HfScZr2Cu4Si8 (I4mm)

HfScZr2Cu4Si8 was modelled from HfZrCu2Si4 (P4mm; itself made from ZrCuSi2 by substitution) by replacing 50% of the Hf by Sc in an ordered pattern.

Structure relaxed by PBE in the program Quantum ESPRESSO. Relaxed separately: the machine-learned potential PET-MAD-S 1.6.

Computing times, on virtual CPUs of a shared server
Method | k-points | One run
PBE (Quantum ESPRESSO) | 7×7×7 | 8.4 min on 16 CPUs
PET-MAD-S 1.6 | n/a | under 1 s on 1 CPU
One run is the wall time to compute the 16-atom cell from scratch, at fixed geometry with those k-points, plus any analysis of its bands, orbitals and charges, which differs between methods.

The density of states is a broadened average over interpolated bands, and can be 20% or more from the value at the Fermi level itself.

Formation energy (eV/atom): PBE gives −0.484, PET-MAD-S 1.6 gives −0.501
Volume per atom (Å³): PBE gives 15.52, PET-MAD-S 1.6 gives 15.38
Bulk modulus (GPa): PET-MAD-S 1.6 gives 120
Density of states within 0.4 eV of E_F (states/eV per atom): PBE gives 0.41

It has no band gap in PBE.

At 0 K, PET-MAD-S 1.6 finds no imaginary vibration in a supercell of 64 atoms.

Tetragonal, I4mm (No. 107), with a = 5.249 Å, c = 18.023 Å
Si 4b (0, 1/2, 0.4143), 2a (0, 0, 0.0869), 2a (0, 0, 0.5850), 8c (0.251, 0.251, 0.2504)
Cu 8c (0.251, 0.251, 0.4993)
Zr 4b (0, 1/2, 0.1324)
Sc 2a (0, 0, 0.3684)
Hf 2a (0, 0, 0.8674)